Relaxed structures: In2Te

In In2Te, every Te atom was replaced by S or Se. Each began in the structure of In2Te, and the atoms and the lattice relaxed within its symmetry.

In2Te (Cm), relaxed in PBEsol (VASP):
{"group": "Cm", "cell": {"a": 13.119, "b": 4.367, "c": 6.5, "beta": 108.1}, "sites": [["In", "2a", 0.0959, 0, 0.4916], ["In", "2a", 0.2801, 0.5, 0.527], ["In", "2a", 0.3093, 0, 0.9457], ["In", "2a", 0.4936, 0.5, 0.9846], ["Te", "2a", 0.1608, 0.5, 0.0325], ["Te", "2a", 0.4283, 0, 0.4404]]}

In2S (C2/m), relaxed in PBEsol (VASP):
{"group": "C2/m", "cell": {"a": 13.013, "b": 3.845, "c": 6.126, "beta": 102.97}, "sites": [["In", "4i", 0.0024, 0.5, 0.2467], ["In", "4i", 0.2089, 0, 0.7736], ["S", "4i", 0.1471, 0, 0.3235]]}

In2Se (C2/m), unstable to distortion according to a learned potential, relaxed in PBEsol (VASP):
{"group": "C2/m", "cell": {"a": 12.809, "b": 4.139, "c": 6.337, "beta": 109.02}, "sites": [["In", "4i", 0.0279, 0, 0.2582], ["In", "4i", 0.225, 0.5, 0.274], ["Se", "4i", 0.1279, 0.5, 0.798]]}

In2Se (C2/m), held on the lattice of In2Te, relaxed in PBEsol (VASP):
{"group": "C2/m", "cell": {"a": 13.117, "b": 4.369, "c": 6.502, "beta": 108.11}, "sites": [["In", "4i", 0.0143, 0, 0.2516], ["In", "4i", 0.2179, 0.5, 0.2622], ["Se", "4i", 0.1311, 0.5, 0.7978]]}
